Crystal record: V3CrMn (Cmcm)

The starting structure is a calculated one from the Alexandria database (agm005818247).

Method
Structure relaxed by r2SCAN in our DFT code. Also run on that structure: the hybrid HSE06 (our DFT code). Relaxed separately: PBEsol (our DFT code) and the machine-learned potential PET-OMat-S.

Computing times, on virtual CPUs of a shared AMD EPYC server
Method | k-points | One run
r2SCAN (our DFT code) | 8×8×8 | 2.2 min on 1 CPU
r2SCAN (VASP) | 8×8×8 | not given
PBEsol (our DFT code) | 8×8×8 | 66 s on 1 CPU
r2SCAN+rVV10 (our DFT code) | 8×8×8 | 65 s on 1 CPU
r2SCAN-L (VASP) | 8×8×8 | not given
HSE06 (our DFT code) | 8×8×8 | 97 s on 12 CPUs
PET-OMat-S | n/a | under 1 s on 1 CPU
One run is the wall time to compute the 10-atom cell from scratch, at fixed geometry with those k-points, plus any analysis of its bands, orbitals and charges, which differs between methods.

The properties listed below are for a state with no moment on Cr or Mn. The formation energy's elemental references include antiferromagnetic fcc Mn. HSE06 tends to make a metal's bands too wide and its moments too large, so a GGA is often nearer to measurement. The density of states is a broadened average over interpolated bands, and can be 20% or more from the value at the Fermi level itself.

Structure
The crystal is orthorhombic (Cmcm). Its primitive cell in extended XYZ format, in Å:
10
Lattice="2.041 -7.2742 0 2.041 7.2742 0 0 0 4.0813" pbc="T T T"
V 2.041 -6.472 1.02
V 2.041 6.472 3.061
V 2.041 -3.632 1.02
V 2.041 3.632 3.061
V 2.041 -0.796 1.02
V 2.041 0.796 3.061
Cr 2.041 2.189 1.02
Cr 2.041 -2.189 3.061
Mn 2.041 5.089 1.02
Mn 2.041 -5.089 3.061

Properties
Property | r2SCAN | HSE06 | PBEsol | PET-OMat-S
Formation energy (eV/atom) | −0.072 | n/a | −0.197 | −0.179
Volume per atom (Å³) | 12.12 | n/a | 11.88 | 12.33
Bulk modulus (GPa) | n/a | n/a | 240 | 214
Density of states at E_F (states/eV per atom) | 0.66 | 0.48 | 0.64 | n/a
Shear modulus (GPa) | n/a | n/a | 90 | 74
Debye temperature from elasticity (K) | n/a | n/a | 516 | 470
Highest phonon at Γ (cm⁻¹) | n/a | n/a | 336 | 327

It has no band gap in r2SCAN, and the states at the Fermi level are mainly V d and Cr d. It has none in HSE06 either.

Stability
At 0 K, PBEsol finds no imaginary vibration at the zone centre.